Tetragonal SnGeSeTe from first principles

The starting structure is that of GeTe (R3m), with 1/2 of the Ge replaced by Sn and 1/2 of the Te replaced by Se in one ordered arrangement.

PBEsol: plane-wave DFT (GPAW), gave the structure
PBE0: hybrid DFT (PySCF), at the PBEsol geometry
SevenNet-l3i5: machine-learned potential, relaxed for itself
r2SCAN: meta-GGA DFT (VASP), at the PBEsol geometry

Computing times, on virtual CPUs of a shared server
Method | k-points | One run
PBEsol (GPAW) | 8×8×5 | 2.1 min on 2 CPUs
r2SCAN (VASP) | 8×8×5 | not given
PBE0 (PySCF) | 4×4×3 | not given
SevenNet-l3i5 | n/a | under 1 s on 1 CPU
One run is the wall time to compute the 4-atom cell from scratch, at fixed geometry with those k-points, plus any analysis of its bands, orbitals and charges, which differs between methods.

The PBE0 k-mesh misses a band edge, which was reached by a step of 0.31 eV along the PBEsol bands. Spin-orbit coupling is left out of the properties listed below, though the crystal holds Te.

The crystal is tetragonal (P4mm). Its primitive cell in fractional coordinates:
a, b, c = 4.187, 4.187, 6.151 Å; α, β, γ = 90°, 90°, 90°
Ge 0.021 0 0.0371
Se 0.021 0 0.4544
Sn 0.521 0.5 0.4878
Te 0.521 0.5 0.9787

Sn has 4 Se at 2.97 and 2 Te at 3.02 to 3.13 Å; Ge has 1 Se at 2.57 and 4 Te at 2.98 Å.

Band gap (eV): PBE0 gives 0.91, r2SCAN gives 0.22
Formation energy (eV/atom): PBEsol gives −0.249, SevenNet-l3i5 gives −0.258
Volume per atom (Å³): PBEsol gives 26.95, SevenNet-l3i5 gives 29.04
Bulk modulus (GPa): SevenNet-l3i5 gives 27
Highest TO phonon at Γ (cm⁻¹): PBEsol gives 171, SevenNet-l3i5 gives 142

The polar vibrations of monochalcogenides of Ge, Sn or Pb are sensitive to the pseudopotential, the basis and, with a narrow gap or none, the k-mesh. Under one functional, two programs can differ on them by tens of cm⁻¹, and even on whether the cell is stable, so a difference between methods needn't come from the functional. At 0 K, PBEsol finds no imaginary vibration at the zone centre.